Relaxed structures: Mn3AlC

In Mn3AlC at 10 GPa, every C atom was replaced by B, Si or Ge. Each began in the structure of Mn3AlC, and the atoms and the lattice relaxed at 10 GPa within its symmetry.

Mn3AlC (Pm-3m), at 10 GPa, spin-polarized, relaxed in LDA (VASP):
{"group": "Pm-3m", "cell": {"a": 3.69}, "sites": [["Al", "1a", 0, 0, 0], ["C", "1b", 0.5, 0.5, 0.5], ["Mn", "3c", 0, 0.5, 0.5]]}

Mn3AlB (Pm-3m), at 10 GPa, spin-polarized, relaxed in PBE (Quantum ESPRESSO):
{"group": "Pm-3m", "cell": {"a": 3.823}, "sites": [["Al", "1a", 0, 0, 0], ["B", "1b", 0.5, 0.5, 0.5], ["Mn", "3c", 0, 0.5, 0.5]]}

Mn3AlB (Pm-3m), at 10 GPa, spin-polarized, relaxed in LDA (VASP):
{"group": "Pm-3m", "cell": {"a": 3.745}, "sites": [["Al", "1a", 0, 0, 0], ["B", "1b", 0.5, 0.5, 0.5], ["Mn", "3c", 0, 0.5, 0.5]]}

Mn3AlB (Pm-3m), at 10 GPa, spin-polarized, relaxed in r2SCAN (VASP) (doubtful):
{"group": "Pm-3m", "cell": {"a": 3.91}, "sites": [["Al", "1a", 0, 0, 0], ["B", "1b", 0.5, 0.5, 0.5], ["Mn", "3c", 0, 0.5, 0.5]]}

Mn3AlSi (Pm-3m), at 10 GPa, spin-polarized, relaxed in PBE (Quantum ESPRESSO):
{"group": "Pm-3m", "cell": {"a": 4.196}, "sites": [["Al", "1a", 0, 0, 0], ["Mn", "3c", 0, 0.5, 0.5], ["Si", "1b", 0.5, 0.5, 0.5]]}

Mn3AlSi (Pm-3m), at 10 GPa, spin-polarized, relaxed in LDA (VASP) (doubtful):
{"group": "Pm-3m", "cell": {"a": 4.031}, "sites": [["Al", "1a", 0, 0, 0], ["Mn", "3c", 0, 0.5, 0.5], ["Si", "1b", 0.5, 0.5, 0.5]]}

Mn3AlSi (Pm-3m), at 10 GPa, spin-polarized, relaxed in r2SCAN (VASP):
{"group": "Pm-3m", "cell": {"a": 4.259}, "sites": [["Al", "1a", 0, 0, 0], ["Mn", "3c", 0, 0.5, 0.5], ["Si", "1b", 0.5, 0.5, 0.5]]}

Mn3AlGe (Pm-3m), at 10 GPa, spin-polarized, relaxed in PBE (Quantum ESPRESSO):
{"group": "Pm-3m", "cell": {"a": 4.342}, "sites": [["Al", "1a", 0, 0, 0], ["Ge", "1b", 0.5, 0.5, 0.5], ["Mn", "3c", 0, 0.5, 0.5]]}

Mn3AlGe (Pm-3m), at 10 GPa, spin-polarized, relaxed in LDA (VASP) (doubtful):
{"group": "Pm-3m", "cell": {"a": 4.182}, "sites": [["Al", "1a", 0, 0, 0], ["Ge", "1b", 0.5, 0.5, 0.5], ["Mn", "3c", 0, 0.5, 0.5]]}

Mn3AlGe (Pm-3m), at 10 GPa, spin-polarized, relaxed in r2SCAN (VASP):
{"group": "Pm-3m", "cell": {"a": 4.409}, "sites": [["Al", "1a", 0, 0, 0], ["Ge", "1b", 0.5, 0.5, 0.5], ["Mn", "3c", 0, 0.5, 0.5]]}
